Crystal record: ZrPtGe2 (Pmn21)

This crystal was modelled from ZrPtSi2 (Pmn21; itself made from PtSi by substitution) by replacing Si by Ge.

The geometry is from PBE (Quantum ESPRESSO, 50 Ry cutoff) under symmetry constraints. Values from the machine-learned potential MACE-MPA-0 follow a separate relaxation.

Computing times, on virtual CPUs of a shared server
Method | k-points | One run
PBE (Quantum ESPRESSO) | 9×7×7 | 2.3 min on 8 CPUs
r2SCAN (VASP) | 9×7×7 | not given
MACE-MPA-0 | n/a | under 1 s on 1 CPU
One run is the wall time to compute the 8-atom cell from scratch, at fixed geometry with those k-points, plus any analysis of its bands, orbitals and charges, which differs between methods.

The density of states is a broadened average over interpolated bands, and can be 20% or more from the value at the Fermi level itself.

{"space_group": "Pmn21 (No. 31)", "abc_angstrom": [4.11, 6.286, 5.615], "angles": [90, 90, 90], "sites": [["Ge", "2a", 0, 0.8481, 0.3371], ["Ge", "2a", 0, 0.4088, 0.1424], ["Zr", "2a", 0, 0.8538, 0.8377], ["Pt", "2a", 0, 0.3497, 0.6828]]}

Property | Method and value
Formation energy (eV/atom) | PBE gives −0.568, MACE-MPA-0 gives −0.552
Volume per atom (Å³) | PBE gives 18.13, MACE-MPA-0 gives 18.45
Density of states within 0.4 eV of E_F (states/eV per atom) | PBE gives 0.41

It has no band gap in PBE, and the states at the Fermi level are mainly Zr d and Ge p.

At 0 K, MACE-MPA-0 finds almost no stiffness against one strain.